Crystal record: MoRh2 (Pnma)

The starting structure is a calculated one from the Alexandria database (agm003212170).

r2SCAN: meta-GGA DFT (our DFT code), gave the structure
HSE06: hybrid DFT (our DFT code), at the r2SCAN geometry
PBEsol: plane-wave DFT (our DFT code), relaxed for itself
PET-OMat-S: machine-learned potential, relaxed for itself

Computing times, on virtual CPUs of a shared AMD EPYC server
Method | k-points | One run
r2SCAN (our DFT code) | 7×8×4 | 1.8 min on 1 CPU
r2SCAN (VASP) | 7×8×4 | not given
PBEsol (our DFT code) | 7×8×4 | 66 s on 1 CPU
r2SCAN+D3(BJ) (our DFT code) | 7×8×4 | 79 s on 1 CPU
HSE06 (our DFT code) | 7×8×4 | 2 min on 8 CPUs
PET-OMat-S | n/a | under 1 s on 1 CPU
One run is the wall time to compute the 12-atom cell from scratch, at fixed geometry with those k-points, plus any analysis of its bands, orbitals and charges, which differs between methods.

HSE06 tends to make a metal's bands too wide and its moments too large, so a GGA is often nearer to measurement. The density of states is a broadened average over interpolated bands, and can be 20% or more from the value at the Fermi level itself.

The crystal is orthorhombic (Pnma). Its primitive cell in extended XYZ format, in Å:
12
Lattice="4.7516 0 0 0 4.3399 0 0 0 8.2622" pbc="T T T"
Mo 3.183 1.085 5.417
Mo 1.569 3.255 2.845
Mo 3.944 3.255 1.286
Mo 0.807 1.085 6.976
Rh 3.131 1.085 2.721
Rh 1.62 3.255 5.542
Rh 3.996 3.255 6.852
Rh 0.756 1.085 1.411
Rh 3.166 1.085 8.204
Rh 1.586 3.255 0.058
Rh 3.961 3.255 4.073
Rh 0.79 1.085 4.189

Property | r2SCAN | HSE06 | PBEsol | PET-OMat-S
Formation energy (eV/atom) | −0.258 | n/a | −0.269 | −0.251
Volume per atom (Å³) | 14.20 | n/a | 13.98 | 14.46
Bulk modulus (GPa) | n/a | n/a | 300 | 259
Density of states within 0.4 eV of E_F (states/eV per atom) | 0.65 | 0.48 | 0.68 | n/a
Shear modulus (GPa) | n/a | n/a | 154 | 123
Debye temperature from elasticity (K) | n/a | n/a | 494 | 446
Highest phonon at Γ (cm⁻¹) | n/a | n/a | 258 | 249

It has no band gap in r2SCAN, and the states at the Fermi level are mainly Rh d and Mo d. It has none in HSE06 either.

At 0 K, PBEsol finds no imaginary vibration at the zone centre.